Computed properties of Cd3Zn5S8 (Pm)

This crystal was derived from Hg3Zn5S8 (Pm; itself made from ZnS by substitution) by replacing Hg by Cd.

VASP relaxed the cell in LDA, with PBE PAW potentials (S, Zn, Cd), a 450 eV cutoff, Gaussian smearing of 0.02 eV. That geometry also served for the hybrid HSE06@PBE (GPAW). A copy was also relaxed with the machine-learned potential PET-OMat-S.

Computing times, on virtual CPUs of a shared server
Method | k-points | One run
LDA (VASP) | 4×6×2 | not given
GLLB-SC (GPAW) | 4×6×2 | 78 s on 6 CPUs
HSE06@PBE (GPAW) | 2×4×1 | 3.1 min on 6 CPUs
PET-OMat-S | n/a | under 1 s on 1 CPU
One run is the wall time to compute the 16-atom cell from scratch, at fixed geometry with those k-points, plus any analysis of its bands, orbitals and charges, which differs between methods.

The formation energy's elemental references include the S8 molecule.

The crystal is monoclinic (Pm). Its primitive cell in extended XYZ format, in Å:
16
Lattice="0 6.7498 -0.0017 -3.8478 0 0 0 0.0293 12.6646" pbc="T T T"
S -1.924 2.422 2.286
S 0 0.988 5.567
S -1.924 2.39 8.796
S 0 1.142 12.07
S 0 5.506 2.297
S -1.924 4.637 5.452
S 0 5.509 8.66
S -1.924 4.554 11.852
Zn -1.924 2.341 12.653
Zn 0 5.624 12.656
Zn -1.924 4.544 3.139
Zn 0 5.59 6.334
Zn -1.924 4.54 9.534
Cd 0 1.101 3.093
Cd -1.924 2.321 6.33
Cd 0 1.068 9.582

At 0 K, PET-OMat-S finds no imaginary vibration in a supercell of 64 atoms.

Property | Method and value
Band gap (eV) | LDA gives 1.52, HSE06@PBE gives 2.80
Formation energy (eV/atom) | LDA gives −0.790, PET-OMat-S gives −0.733
Volume per atom (Å³) | LDA gives 20.56, PET-OMat-S gives 22.32
Bulk modulus (GPa) | PET-OMat-S gives 61
Harmonic-mean electron mass (m_e) | LDA gives 0.151
Harmonic-mean hole mass (m_e) | LDA gives 0.40

In LDA the gap is direct; the valence edge is mainly S p; the conduction edge is mainly S s and Zn s. The force field Stillinger-Weber disagrees on the bulk modulus, giving 81 GPa.